ZnAgVO4 (I-4)

ZnAgVO4 was derived from BeAgVO4 (I-4) by replacing Be by Zn.

How was it computed?
Structure relaxed by r2SCAN in the program VASP. Also run on that structure: PBEsol+U (Quantum ESPRESSO; U = 3.25 eV on V 3d and 7 eV on Zn 3d with atomic projectors). Relaxed separately: the hybrid HSE06 (VASP) and PBEsol (VASP).

Computing times, on virtual CPUs of a shared AMD EPYC server
Method | k-points | One run
r2SCAN (VASP) | 8×8×8 | not given
PBEsol (VASP) | 8×8×8 | not given
PBEsol+U (Quantum ESPRESSO) | 8×8×8 | 7.5 min on 1 CPU
HSE06 (VASP) | 3×3×3 | not given
One run is the wall time to compute the 7-atom cell from scratch, at fixed geometry with those k-points, plus any analysis of its bands, orbitals and charges, which differs between methods. Semilocal runs correct the energies, forces and stresses of HSE06 (VASP) for a coarse k-mesh, and a single run's time leaves them out.

The HSE06 k-mesh is coarse, which can put its gap about 0.05 eV off.

Where are the atoms?
The crystal is tetragonal (I-4). Its primitive cell in fractional coordinates:
a, b, c = 5.544, 5.544, 5.544 Å; α, β, γ = 126.84°, 126.84°, 78.5°
Zn 0.25 0.75 0.5
O 0.2233 0.6208 0.0721
O 0.3792 0.4513 0.6025
O 0.5487 0.1512 0.9279
O 0.8488 0.7767 0.3975
V 0.5 0.5 0
Ag 0 0 0

V has 4 O at 1.72 Å; Zn has 4 O at 1.94 Å; Ag has 4 O at 2.34 Å.

What is known of its stability?
At 0 K, PBEsol finds a vibration that is very soft or unstable, though PBEsol in the program Quantum ESPRESSO finds no imaginary vibration at the zone centre.

What does the calculation predict?
Band gap (eV): r2SCAN gives 2.37, HSE06 gives 3.76, PBEsol gives 1.89, PBEsol+U gives 1.98
Formation energy (eV/atom): r2SCAN gives −1.810, HSE06 gives −1.736, PBEsol gives −1.637
Volume per atom (Å³): r2SCAN gives 15.09, HSE06 gives 15.60, PBEsol gives 14.89
Mean static permittivity: PBEsol gives 8.8
Bulk modulus (GPa): PBEsol gives 51
Harmonic-mean electron mass (m_e): HSE06 gives 1.079, PBEsol gives 1.171
Harmonic-mean hole mass (m_e): HSE06 gives 1.95
Long-wavelength refractive index: PBEsol gives 2.11
Shear modulus (GPa): PBEsol gives 15

In r2SCAN the gap is indirect; the valence edge is mainly Ag d and O p.